Pd2NiTe4 (C2/m)

The starting structure is a calculated one from the Alexandria database (agm003463318).

Method
Structure relaxed by r2SCAN in our DFT code. Also run on that structure: the hybrid HSE06 (our DFT code). Relaxed separately: PBEsol (our DFT code) and the machine-learned potential PET-OMat-S.

Computing times, on virtual CPUs of a shared AMD EPYC server
Method | k-points | One run
r2SCAN (our DFT code) | 10×10×10 | 2.8 min on 2 CPUs
r2SCAN (VASP) | 10×10×10 | not given
PBEsol (our DFT code) | 10×10×10 | 2.2 min on 2 CPUs
MS0 (VASP) | 10×10×10 | not given
r2SCAN (our DFT code, second run) | 10×10×10 | 86 s on 2 CPUs
HSE06 (our DFT code) | 10×10×10 | 98 s on 16 CPUs
PET-OMat-S | n/a | under 1 s on 1 CPU
PBEsol+DMFT (w2dynamics) | 8×8×8 | not given
One run is the wall time to compute the 7-atom cell from scratch, at fixed geometry with those k-points, plus any analysis of its bands, orbitals and charges, which differs between methods. DMFT's k-points and times are for primitive cells, which can have fewer atoms, and one run covers its bands and all the iterations of its loop.

The properties listed below are for a state with no moment on Ni. HSE06 tends to make a metal's bands too wide and its moments too large, so a GGA is often nearer to measurement. The density of states is a broadened average over interpolated bands, and can be 20% or more from the value at the Fermi level itself.

Structure
The crystal is monoclinic (C2/m). Its primitive cell in extended XYZ format, in Å:
7
Lattice="0 4.1128 0 -2.6743 -2.0564 -5.8724 -6.465 -2.0564 -0.0218" pbc="T T T"
Ni 0 0 0
Pd -6.724 0 -4.452
Pd -2.416 0 -1.442
Te -4.175 2.056 -1.338
Te -4.964 -2.056 -4.556
Te -7.013 0 -1.675
Te -2.126 0 -4.219

Stability
At 0 K, PBEsol finds no imaginary vibration at the zone centre.

Properties
Property | r2SCAN | HSE06 | PBEsol | PET-OMat-S
Formation energy (eV/atom) | −0.282 | n/a | −0.318 | −0.307
Volume per atom (Å³) | 22.27 | n/a | 21.46 | 22.53
Bulk modulus (GPa) | n/a | n/a | 95 | 76
Density of states at E_F (states/eV per atom) | 0.52 | 0.42 | 0.52 | n/a
Shear modulus (GPa) | n/a | n/a | 30 | 27
Debye temperature from elasticity (K) | n/a | n/a | 223 | 213
Highest phonon at Γ (cm⁻¹) | n/a | n/a | 187 | 163

It has no band gap in r2SCAN. It has none in HSE06 either. Dynamical mean-field theory (PBEsol+DMFT in w2dynamics; U = 8.5 eV and J = 0.93 eV on Ni d; U = 5.1 eV and J = 0.7 eV on Pd d; a static U of 2 eV on Te p) describes the paramagnet at 600 K. Such results depend on U and J, and some true Mott insulators stay metals. The paramagnet is a Fermi liquid. It has a mass enhancement of 1.1 and no large unscreened d moment.